Relaxed structures: BeO

In BeO, one Be atom in 36 was replaced by Zn or Ge. All runs used one cell of 72 atoms, in which the atoms and the lattice relaxed.

Zn substituting for Be in BeO (P63mc), 1 in 36, relaxed in HSE06:
{"group": "P3m1", "cell": {"a": 8.108, "c": 8.772}, "sites": [["Be", "1a", 0, 0, 0.5024], ["Be", "1b", "1/3", "2/3", 0.4995], ["Be", "1b", "1/3", "2/3", 0.999], ["Be", "1c", "2/3", "1/3", 0.4992], ["Be", "1c", "2/3", "1/3", 0.9993], ["Be", "3d", 0.1107, 0.5554, 0.7496], ["Be", "3d", 0.1114, 0.5557, 0.2497], ["Be", "3d", 0.1125, 0.225, 0.2578], ["Be", "3d", 0.1143, 0.2286, 0.746], ["Be", "3d", 0.4442, 0.2221, 0.2494], ["Be", "3d", 0.4449, 0.2225, 0.7493], ["Be", "6e", 0.002, 0.3389, 0.9991], ["Be", "6e", 0.3352, 0.0006, 0.5003], ["O", "1a", 0, 0, 0.2161], ["O", "1a", 0, 0, 0.6928], ["O", "1b", "1/3", "2/3", 0.1882], ["O", "1b", "1/3", "2/3", 0.6886], ["O", "1c", "2/3", "1/3", 0.188], ["O", "1c", "2/3", "1/3", 0.6885], ["O", "3d", 0.111, 0.5555, 0.9385], ["O", "3d", 0.1114, 0.5557, 0.438], ["O", "3d", 0.1125, 0.2249, 0.4442], ["O", "3d", 0.1256, 0.2513, 0.9301], ["O", "3d", 0.4438, 0.2219, 0.9387], ["O", "3d", 0.4447, 0.2224, 0.4379], ["O", "6e", 0.0005, 0.3329, 0.1892], ["O", "6e", 0.3359, 0.0013, 0.687], ["Zn", "1a", 0, 0, 0.0016]]}

Zn substituting for Be in BeO (P63mc), 1 in 36, relaxed in PBEsol:
{"group": "P3m1", "cell": {"a": 8.127, "c": 8.798}, "sites": [["Be", "1a", 0, 0, 0.5021], ["Be", "1b", "1/3", "2/3", 0.4997], ["Be", "1b", "1/3", "2/3", 0.999], ["Be", "1c", "2/3", "1/3", 0.4993], ["Be", "1c", "2/3", "1/3", 0.9994], ["Be", "3d", 0.1107, 0.5554, 0.7497], ["Be", "3d", 0.1115, 0.5557, 0.2497], ["Be", "3d", 0.1126, 0.2253, 0.2575], ["Be", "3d", 0.1141, 0.2281, 0.7458], ["Be", "3d", 0.4443, 0.2221, 0.2495], ["Be", "3d", 0.4449, 0.2224, 0.7494], ["Be", "6e", 0.0017, 0.3384, 0.9993], ["Be", "6e", 0.3352, 0.0006, 0.5003], ["O", "1a", 0, 0, 0.216], ["O", "1a", 0, 0, 0.6923], ["O", "1b", "1/3", "2/3", 0.1881], ["O", "1b", "1/3", "2/3", 0.6887], ["O", "1c", "2/3", "1/3", 0.188], ["O", "1c", "2/3", "1/3", 0.6885], ["O", "3d", 0.111, 0.5555, 0.9385], ["O", "3d", 0.1114, 0.5557, 0.438], ["O", "3d", 0.1125, 0.2249, 0.4441], ["O", "3d", 0.1254, 0.2508, 0.9301], ["O", "3d", 0.4438, 0.2219, 0.9387], ["O", "3d", 0.4447, 0.2224, 0.4379], ["O", "6e", 0.0005, 0.3329, 0.1891], ["O", "6e", 0.3359, 0.0013, 0.687], ["Zn", "1a", 0, 0, 0.0021]]}

Zn substituting for Be in BeO (P63mc), 1 in 36, relaxed in r2SCAN:
{"group": "P3m1", "cell": {"a": 8.121, "c": 8.792}, "sites": [["Be", "1a", 0, 0, 0.5024], ["Be", "1b", "1/3", "2/3", 0.4996], ["Be", "1b", "1/3", "2/3", 0.999], ["Be", "1c", "2/3", "1/3", 0.4993], ["Be", "1c", "2/3", "1/3", 0.9994], ["Be", "3d", 0.1107, 0.5554, 0.7496], ["Be", "3d", 0.1114, 0.5557, 0.2498], ["Be", "3d", 0.1125, 0.225, 0.2576], ["Be", "3d", 0.1142, 0.2284, 0.7461], ["Be", "3d", 0.4442, 0.2221, 0.2494], ["Be", "3d", 0.4449, 0.2224, 0.7494], ["Be", "6e", 0.0019, 0.3387, 0.9992], ["Be", "6e", 0.3351, 0.0006, 0.5003], ["O", "1a", 0, 0, 0.2157], ["O", "1a", 0, 0, 0.6927], ["O", "1b", "1/3", "2/3", 0.1882], ["O", "1b", "1/3", "2/3", 0.6886], ["O", "1c", "2/3", "1/3", 0.188], ["O", "1c", "2/3", "1/3", 0.6884], ["O", "3d", 0.111, 0.5555, 0.9385], ["O", "3d", 0.1114, 0.5557, 0.438], ["O", "3d", 0.1124, 0.2249, 0.444], ["O", "3d", 0.1254, 0.2509, 0.9302], ["O", "3d", 0.4438, 0.2219, 0.9386], ["O", "3d", 0.4447, 0.2224, 0.4379], ["O", "6e", 0.0005, 0.3329, 0.1891], ["O", "6e", 0.3358, 0.0013, 0.687], ["Zn", "1a", 0, 0, 0.0017]]}

Ge substituting for Be in BeO (P63mc), 1 in 36, relaxed in HSE06:
{"group": "P3m1", "cell": {"a": 8.115, "c": 8.862}, "sites": [["Be", "1a", 0, 0, 0.4627], ["Be", "1b", "1/3", "2/3", 0.4989], ["Be", "1b", "1/3", "2/3", 0.9999], ["Be", "1c", "2/3", "1/3", 0.0001], ["Be", "1c", "2/3", "1/3", 0.4984], ["Be", "3d", 0.1106, 0.5553, 0.7493], ["Be", "3d", 0.1114, 0.5557, 0.2501], ["Be", "3d", 0.1126, 0.2253, 0.7364], ["Be", "3d", 0.1145, 0.229, 0.2646], ["Be", "3d", 0.4435, 0.2218, 0.2496], ["Be", "3d", 0.4455, 0.2228, 0.7485], ["Be", "6e", 0.0012, 0.339, 0.9984], ["Be", "6e", 0.3375, 0.0004, 0.5021], ["Ge", "1a", 0, 0, 0.0076], ["O", "1a", 0, 0, 0.2716], ["O", "1a", 0, 0, 0.6946], ["O", "1b", "1/3", "2/3", 0.1881], ["O", "1b", "1/3", "2/3", 0.6883], ["O", "1c", "2/3", "1/3", 0.1876], ["O", "1c", "2/3", "1/3", 0.688], ["O", "3d", 0.1111, 0.5556, 0.4372], ["O", "3d", 0.1113, 0.5556, 0.9389], ["O", "3d", 0.1194, 0.2387, 0.4504], ["O", "3d", 0.1248, 0.2495, 0.921], ["O", "3d", 0.444, 0.222, 0.9387], ["O", "3d", 0.4445, 0.2223, 0.4371], ["O", "6e", 0.0011, 0.3324, 0.1882], ["O", "6e", 0.3384, 0.0027, 0.6869]]}

Ge substituting for Be in BeO (P63mc), 1 in 36, relaxed in PBEsol:
{"group": "P3m1", "cell": {"a": 8.138, "c": 8.872}, "sites": [["Be", "1a", 0, 0, 0.473], ["Be", "1b", "1/3", "2/3", 0.4988], ["Be", "1b", "1/3", "2/3", 0.9997], ["Be", "1c", "2/3", "1/3", 0.4984], ["Be", "1c", "2/3", "1/3", 0], ["Be", "3d", 0.1106, 0.5553, 0.7495], ["Be", "3d", 0.1115, 0.5557, 0.2497], ["Be", "3d", 0.1129, 0.2258, 0.7361], ["Be", "3d", 0.1144, 0.2289, 0.2652], ["Be", "3d", 0.4435, 0.2218, 0.2494], ["Be", "3d", 0.4456, 0.2228, 0.7487], ["Be", "6e", 0.0012, 0.3388, 0.9983], ["Be", "6e", 0.3379, 0.0006, 0.5019], ["Ge", "1a", 0, 0, 0.0113], ["O", "1a", 0, 0, 0.2691], ["O", "1a", 0, 0, 0.6889], ["O", "1b", "1/3", "2/3", 0.1879], ["O", "1b", "1/3", "2/3", 0.6882], ["O", "1c", "2/3", "1/3", 0.1875], ["O", "1c", "2/3", "1/3", 0.6879], ["O", "3d", 0.1112, 0.5556, 0.4369], ["O", "3d", 0.1112, 0.5556, 0.9388], ["O", "3d", 0.1192, 0.2384, 0.4506], ["O", "3d", 0.1255, 0.251, 0.9205], ["O", "3d", 0.4441, 0.222, 0.9386], ["O", "3d", 0.4446, 0.2223, 0.437], ["O", "6e", 0.0011, 0.3323, 0.1881], ["O", "6e", 0.3386, 0.0029, 0.6868]]}

Ge substituting for Be in BeO (P63mc), 1 in 36, relaxed in r2SCAN:
{"group": "P3m1", "cell": {"a": 8.13, "c": 8.88}, "sites": [["Be", "1a", 0, 0, 0.4642], ["Be", "1b", "1/3", "2/3", 0.4989], ["Be", "1b", "1/3", "2/3", 0], ["Be", "1c", "2/3", "1/3", 0.0001], ["Be", "1c", "2/3", "1/3", 0.4984], ["Be", "3d", 0.1106, 0.5553, 0.7493], ["Be", "3d", 0.1114, 0.5557, 0.2501], ["Be", "3d", 0.1126, 0.2252, 0.7362], ["Be", "3d", 0.1144, 0.2288, 0.2648], ["Be", "3d", 0.4435, 0.2217, 0.2496], ["Be", "3d", 0.4455, 0.2228, 0.7485], ["Be", "6e", 0.0012, 0.3389, 0.9985], ["Be", "6e", 0.3375, 0.0003, 0.5021], ["Ge", "1a", 0, 0, 0.0077], ["O", "1a", 0, 0, 0.2717], ["O", "1a", 0, 0, 0.6931], ["O", "1b", "1/3", "2/3", 0.1881], ["O", "1b", "1/3", "2/3", 0.6883], ["O", "1c", "2/3", "1/3", 0.1876], ["O", "1c", "2/3", "1/3", 0.6879], ["O", "3d", 0.1111, 0.5556, 0.4371], ["O", "3d", 0.1112, 0.5556, 0.9389], ["O", "3d", 0.1195, 0.2389, 0.4504], ["O", "3d", 0.1248, 0.2496, 0.9208], ["O", "3d", 0.444, 0.222, 0.9386], ["O", "3d", 0.4445, 0.2222, 0.4371], ["O", "6e", 0.0012, 0.3324, 0.1881], ["O", "6e", 0.3384, 0.0027, 0.6868]]}
